Trigonal In5SbS9 from first principles

This crystal was derived from Sb2Te3 (P-3m1) by replacing 83.3% of the Sb by In in an ordered pattern, then replacing Te by S.

How was it computed?
r2SCAN+D3(BJ): meta-GGA DFT (VASP), gave the structure
HSE06+D3(BJ): hybrid DFT (VASP), at the r2SCAN+D3(BJ) geometry
rev-vdW-DF2: plane-wave DFT (Quantum ESPRESSO), relaxed for itself

Computing times, on virtual CPUs of a shared Intel Xeon server
Method | k-points | One run
r2SCAN+D3(BJ) (VASP) | 5×5×3 | not given
r2SCAN+D3(BJ) (GPAW) | 5×5×3 | 7.7 min on 8 CPUs
rev-vdW-DF2 (Quantum ESPRESSO) | 5×5×3 | not given
r2SCAN+D4 (VASP) | 5×5×3 | not given
SCAN+rVV10 (VASP) | 5×5×3 | not given
HSE06+D3(BJ) (VASP) | 3×3×2 | not given
HSE03 (VASP) | 3×3×2 | not given
One run is the wall time to compute the 15-atom cell from scratch, at fixed geometry with those k-points, plus any analysis of its bands, orbitals and charges, which differs between methods.

Spin-orbit coupling is left out of the properties listed below, though the crystal holds Sb. The formation energy's elemental references include the S8 molecule.

Where are the atoms?
data_In5SbS9
_symmetry_space_group_name_H-M 'P31m'
_symmetry_Int_Tables_number 157
_cell_length_a 6.629
_cell_length_b 6.629
_cell_length_c 9.062
_cell_angle_alpha 90
_cell_angle_beta 90
_cell_angle_gamma 120
loop_
_atom_site_label
_atom_site_fract_x
_atom_site_fract_y
_atom_site_fract_z
In1 0 0.6532 0.8009
In2 0.3333 0.6667 0.1893
Sb1 0 0 0.1953
S1 0 0.3738 0.0001
S2 0 0.6754 0.3373
S3 0.3333 0.6667 0.6594
S4 0 0 0.6923

What does the calculation predict?
Band gap (eV): r2SCAN+D3(BJ) gives 1.00, HSE06+D3(BJ) gives 1.42, rev-vdW-DF2 gives 0.63
Formation energy (eV/atom): r2SCAN+D3(BJ) gives −0.742, rev-vdW-DF2 gives −0.614
Volume per atom (Å³): r2SCAN+D3(BJ) gives 22.99, rev-vdW-DF2 gives 23.26
Harmonic-mean electron mass (m_e): r2SCAN+D3(BJ) gives 0.617

In r2SCAN+D3(BJ) the gap is indirect; the valence edge is mainly S p; the conduction edge is mainly In s and S p. Local-orbital LDA in the program SIESTA disagrees on the band gap, giving 0.24 eV.